Computed properties of YLuCu4O8 (I-4)

This crystal was modelled from LuCu2O4 (I41/a) by replacing 50% of the Lu by Y in an ordered pattern.

Structure relaxed by r2SCAN in the program VASP. Relaxed separately: PBEsol (VASP) and the machine-learned potential MACE-MPA-0.

Computing times, on virtual CPUs of a shared Intel Xeon server
Method | k-points | One run
r2SCAN (VASP) | 8×8×8 | not given
r2SCAN (GPAW) | 8×8×8 | 20 min on 8 CPUs
PBEsol (VASP) | 8×8×8 | not given
HSE06 (VASP) | 5×5×5 | not given
MACE-MPA-0 | n/a | under 1 s on 1 CPU
PBEsol+DMFT (w2dynamics) | 6×6×6 | not given
One run is the wall time to compute the 14-atom cell from scratch, at fixed geometry with those k-points, plus any analysis of its bands, orbitals and charges, which differs between methods. DMFT's k-points and times are for primitive cells, which can have fewer atoms, and one run covers its bands and all the iterations of its loop.

r2SCAN tends to overstate a metal's moments. The spins were started parallel, and another order may lie lower. The k-mesh alone can make changes of about 3% in the density of states, so its trend here is hardly resolved.

The crystal is tetragonal (I-4). Its primitive cell in POSCAR format:
YLuCu4O8
1.0
-2.8036 2.8036 4.7702
2.8036 -2.8036 4.7702
2.8036 2.8036 -4.7702
O Cu Y Lu
8 4 1 1
Direct
0.7411 0.5989 0.4434
0.0091 0.6604 0.0635
0.3396 0.4031 0.3488
0.4011 0.8445 0.1422
0.1555 0.2977 0.5566
0.5969 0.9457 0.9365
0.0543 0.9909 0.6512
0.7023 0.2589 0.8578
0.8762 0.6263 0.2526
0.3737 0.6263 0.2499
0.3737 0.6236 0.7474
0.3764 0.1238 0.7501
0.75 0.25 0.5
0 0 0

At 0 K, MACE-MPA-0 finds no imaginary vibration at the zone centre.

Property | Method and value
Formation energy (eV/atom) | r2SCAN gives −1.927, PBEsol gives −1.756, MACE-MPA-0 gives −1.829
Spin moment per atom (μB) | r2SCAN gives 0.14, PBEsol gives 0.12
Volume per atom (Å³) | r2SCAN gives 10.71, PBEsol gives 10.58, MACE-MPA-0 gives 10.97
Bulk modulus (GPa) | MACE-MPA-0 gives 156

It has no band gap in r2SCAN, and the states at the Fermi level are mainly Cu d and O p. Dynamical mean-field theory (PBEsol+DMFT in w2dynamics; U = 9.4 eV and J = 0.98 eV on Cu d; a static U of 8 eV on O p; no 4f states) describes the paramagnet at 600 K. Such results depend on U and J, and some true Mott insulators stay metals. The paramagnet is a metal whose quasiparticles are damped, so its mass enhancement is rough. It has a mass enhancement of 2.1 and no large unscreened d moment.